Relaxed structures: GeC

A uniaxial stress strained GeC along [100]. Positive strain is tensile. The atoms and the rest of the lattice relaxed, so that the only stress is the imposed one.

GeC (Pm), unstable to distortion according to a learned potential, relaxed in PBE (GPAW):
{"group": "Pm", "cell": {"a": 5.018, "b": 2.814, "c": 7.501, "beta": 107.58}, "sites": [["C", "1a", 0.004, 0, 0.0009], ["C", "1b", 0.1707, 0.5, 0.0336], ["C", "1b", 0.4187, 0.5, 0.766], ["C", "1b", 0.4202, 0.5, 0.9583], ["Ge", "1a", 0.145, 0, 0.5596], ["Ge", "1a", 0.6919, 0, 0.1214], ["Ge", "1a", 0.7272, 0, 0.7254], ["Ge", "1b", 0.4222, 0.5, 0.3347]]}

GeC (Pm), -1% uniaxial strain along [100], relaxed in PBE (GPAW):
{"group": "Pm", "cell": {"a": 4.966, "b": 2.818, "c": 7.525, "beta": 107.51}, "sites": [["C", "1a", 0.004, 0, 0.0008], ["C", "1b", 0.1711, 0.5, 0.0336], ["C", "1b", 0.419, 0.5, 0.7661], ["C", "1b", 0.4218, 0.5, 0.9582], ["Ge", "1a", 0.1417, 0, 0.5589], ["Ge", "1a", 0.6921, 0, 0.1212], ["Ge", "1a", 0.7276, 0, 0.7269], ["Ge", "1b", 0.4228, 0.5, 0.3343]]}

GeC (Pm), -0.5% uniaxial strain along [100], relaxed in PBE (GPAW):
{"group": "Pm", "cell": {"a": 4.991, "b": 2.816, "c": 7.514, "beta": 107.56}, "sites": [["C", "1a", 0.004, 0, 0.0009], ["C", "1b", 0.171, 0.5, 0.0337], ["C", "1b", 0.4189, 0.5, 0.7661], ["C", "1b", 0.421, 0.5, 0.9582], ["Ge", "1a", 0.143, 0, 0.5591], ["Ge", "1a", 0.6921, 0, 0.1213], ["Ge", "1a", 0.7273, 0, 0.7262], ["Ge", "1b", 0.4227, 0.5, 0.3345]]}

GeC (Pm), +0.5% uniaxial strain along [100], relaxed in PBE (GPAW):
{"group": "Pm", "cell": {"a": 5.041, "b": 2.812, "c": 7.49, "beta": 107.64}, "sites": [["C", "1a", 0.0042, 0, 0.0009], ["C", "1b", 0.1706, 0.5, 0.0337], ["C", "1b", 0.4187, 0.5, 0.7661], ["C", "1b", 0.4195, 0.5, 0.9583], ["Ge", "1a", 0.1461, 0, 0.5596], ["Ge", "1a", 0.6921, 0, 0.1217], ["Ge", "1a", 0.7268, 0, 0.7247], ["Ge", "1b", 0.422, 0.5, 0.3349]]}

GeC (Pm), +1% uniaxial strain along [100], relaxed in PBE (GPAW):
{"group": "Pm", "cell": {"a": 5.066, "b": 2.809, "c": 7.485, "beta": 107.7}, "sites": [["C", "1a", 0.0043, 0, 0.0009], ["C", "1b", 0.1704, 0.5, 0.0335], ["C", "1b", 0.4182, 0.5, 0.7661], ["C", "1b", 0.4185, 0.5, 0.9582], ["Ge", "1a", 0.1475, 0, 0.5601], ["Ge", "1a", 0.6922, 0, 0.1218], ["Ge", "1a", 0.7269, 0, 0.7241], ["Ge", "1b", 0.4218, 0.5, 0.3353]]}

GeC (Pm), +1% uniaxial strain along [100], other dimensions held, relaxed in PBE (GPAW):
{"group": "Pm", "cell": {"a": 5.067, "b": 2.814, "c": 7.508, "beta": 107.76}, "sites": [["C", "1a", 0.0042, 0, 0.0007], ["C", "1b", 0.1703, 0.5, 0.0332], ["C", "1b", 0.4181, 0.5, 0.7665], ["C", "1b", 0.4185, 0.5, 0.9582], ["Ge", "1a", 0.1482, 0, 0.5608], ["Ge", "1a", 0.692, 0, 0.1212], ["Ge", "1a", 0.7268, 0, 0.7246], ["Ge", "1b", 0.4219, 0.5, 0.3347]]}
